Relaxed structures: NbMoCo3Al3

In NbMoCo3Al3, every Nb atom was replaced by Ta or W. Each began in the structure of NbMoCo3Al3, and the atoms and the lattice relaxed within its symmetry.

NbMoCo3Al3 (Pmm2), spin-polarized, unstable to distortion according to a learned potential, relaxed in PBEsol:
{"group": "Pmm2", "cell": {"a": 2.768, "b": 4.341, "c": 8.813}, "sites": [["Al", "1b", 0, 0.5, 0.2032], ["Al", "1c", 0.5, 0, 0.2871], ["Al", "1c", 0.5, 0, 0.7525], ["Co", "1a", 0, 0, 0.5261], ["Co", "1b", 0, 0.5, 0.7446], ["Co", "1d", 0.5, 0.5, 0.9667], ["Mo", "1a", 0, 0, 0.017], ["Nb", "1d", 0.5, 0.5, 0.5026]]}

NbMoCo3Al3 (Pmm2), spin-polarized, unstable to distortion according to a learned potential, relaxed in HSE06:
{"group": "Pmm2", "cell": {"a": 2.96, "b": 4.387, "c": 8.618}, "sites": [["Al", "1b", 0, 0.5, 0.2236], ["Al", "1c", 0.5, 0, 0.2715], ["Al", "1c", 0.5, 0, 0.7416], ["Co", "1a", 0, 0, 0.5059], ["Co", "1b", 0, 0.5, 0.7581], ["Co", "1d", 0.5, 0.5, 0.9884], ["Mo", "1a", 0, 0, 0.0085], ["Nb", "1d", 0.5, 0.5, 0.5024]]}

TaMoCo3Al3 (Pmm2), spin-polarized, relaxed in HSE06:
{"group": "Pmm2", "cell": {"a": 2.955, "b": 4.384, "c": 8.615}, "sites": [["Al", "1b", 0, 0.5, 0.2232], ["Al", "1c", 0.5, 0, 0.2706], ["Al", "1c", 0.5, 0, 0.7429], ["Co", "1a", 0, 0, 0.5057], ["Co", "1b", 0, 0.5, 0.757], ["Co", "1d", 0.5, 0.5, 0.9878], ["Mo", "1a", 0, 0, 0.0089], ["Ta", "1d", 0.5, 0.5, 0.5039]]}

WMoCo3Al3 (Pmm2), spin-polarized, unstable to distortion according to a learned potential, relaxed in PBEsol (doubtful: it relaxed to a cell whose proportions differ from the given one's by over 8%):
{"group": "Pmm2", "cell": {"a": 2.727, "b": 4.299, "c": 8.776}, "sites": [["Al", "1b", 0, 0.5, 0.2093], ["Al", "1c", 0.5, 0, 0.2934], ["Al", "1c", 0.5, 0, 0.7549], ["Co", "1a", 0, 0, 0.53], ["Co", "1b", 0, 0.5, 0.7339], ["Co", "1d", 0.5, 0.5, 0.9626], ["Mo", "1a", 0, 0, 0.0231], ["W", "1d", 0.5, 0.5, 0.4929]]}

WMoCo3Al3 (Pmm2), spin-polarized, unstable to distortion according to a learned potential, relaxed in HSE06:
{"group": "Pmm2", "cell": {"a": 2.927, "b": 4.36, "c": 8.524}, "sites": [["Al", "1b", 0, 0.5, 0.2259], ["Al", "1c", 0.5, 0, 0.2771], ["Al", "1c", 0.5, 0, 0.7405], ["Co", "1a", 0, 0, 0.5081], ["Co", "1b", 0, 0.5, 0.7523], ["Co", "1d", 0.5, 0.5, 0.9859], ["Mo", "1a", 0, 0, 0.0111], ["W", "1d", 0.5, 0.5, 0.4992]]}
